Tetragonal ThMn2 from first principles

This crystal was derived from ThFe2 (I4/mmm) by replacing Fe by Mn.

Method
The geometry is from r2SCAN (our DFT code, 500 eV cutoff) under symmetry constraints. Values from PBEsol (our DFT code) and the machine-learned potential PET-OMat-S follow a separate relaxation.

Computing times, on virtual CPUs of a shared Intel Xeon (Granite Rapids) server
Method | k-points | One run
r2SCAN (our DFT code) | 11×11×11 | 95 s on 2 CPUs
r2SCAN (VASP) | 11×11×11 | not given
PBEsol (our DFT code) | 11×11×11 | 69 s on 1 CPU
LAK (VASP) | 11×11×11 | not given
PET-OMat-S | n/a | under 1 s on 1 CPU
One run is the wall time to compute the 3-atom cell from scratch, at fixed geometry with those k-points, plus any analysis of its bands, orbitals and charges, which differs between methods.

A machine-learned potential finds that this structure, once disturbed, distorts and gains at least 320 meV per atom. r2SCAN tends to overstate a metal's moments. The formation energy's elemental references include antiferromagnetic fcc Mn. Bulk ThMn2 was computed with parallel spins. At its relaxed geometry under PBEsol, the lower of two antiparallel starts ends about 65 meV per magnetic atom higher, and no other order was tried. That test may not hold for r2SCAN, which finds much larger moments.

Structure
The crystal is tetragonal (I4/mmm). Its primitive cell in extended XYZ format, in Å:
3
Lattice="0 -3.7072 0 -3.7072 0 0 1.8536 -1.8536 -4.8076" pbc="T T T"
Mn -1.854 -3.707 -2.404
Mn 0 -1.854 -2.404
Th 0 0 0

Stability
At 0 K, PBEsol finds no imaginary vibration at the zone centre, though PET-OMat-S finds it unstable against strain. In r2SCAN it is unstable against its elements.

Properties
Property | r2SCAN | PBEsol | PET-OMat-S
Formation energy (eV/atom) | 0.464 | 0.560 | 0.441
Spin moment per atom (μB) | 2.04 | 1.32 | n/a
Volume per atom (Å³) | 22.02 | 18.31 | 20.21
Bulk modulus (GPa) | n/a | 90 | n/a

It has no band gap in r2SCAN.

Experiment
A sample of this composition has been made, with a cell that fits P63/mmc (Florio et al., 1951).